Relaxed structures: WMoN2

A uniaxial stress strained WMoN2 along [11-20]. Positive strain is tensile. The atoms and the rest of the lattice relaxed, so that the only stress is the imposed one.

WMoN2 (P3m1), -0.5% uniaxial strain along [11-20], relaxed in PBE (VASP):
{"group": "Cm", "cell": {"a": 5.102, "b": 2.924, "c": 6.363, "beta": 90.0}, "sites": [["Mo", "2a", 0.499, 0.5, 0.3463], ["N", "2a", 0.1672, 0.5, 0.5301], ["N", "2a", 0.4995, 0.5, 0.0314], ["W", "2a", 0.1675, 0.5, 0.8422]]}

WMoN2 (P3m1), +0.5% uniaxial strain along [11-20], relaxed in PBE (VASP):
{"group": "Cm", "cell": {"a": 5.081, "b": 2.954, "c": 6.348, "beta": 90.01}, "sites": [["Mo", "2a", 0.4993, 0.5, 0.6533], ["N", "2a", 0.3341, 0, 0.4703], ["N", "2a", 0.4993, 0.5, 0.9688], ["W", "2a", 0.334, 0, 0.1576]]}

WMoN2 (P3m1), +1% uniaxial strain along [11-20], relaxed in PBE (VASP):
{"group": "Cm", "cell": {"a": 5.071, "b": 2.969, "c": 6.34, "beta": 90.02}, "sites": [["Mo", "2a", 0.4986, 0.5, 0.6531], ["N", "2a", 0.3349, 0, 0.4705], ["N", "2a", 0.4985, 0.5, 0.9689], ["W", "2a", 0.3347, 0, 0.1575]]}

WMoN2 (P3m1), +1% uniaxial strain along [11-20], other dimensions held, relaxed in PBE (VASP):
{"group": "Cm", "cell": {"a": 5.091, "b": 2.969, "c": 6.355, "beta": 90.0}, "sites": [["Mo", "2a", 0.4989, 0.5, 0.653], ["N", "2a", 0.3345, 0, 0.4705], ["N", "2a", 0.499, 0.5, 0.969], ["W", "2a", 0.3343, 0, 0.1575]]}
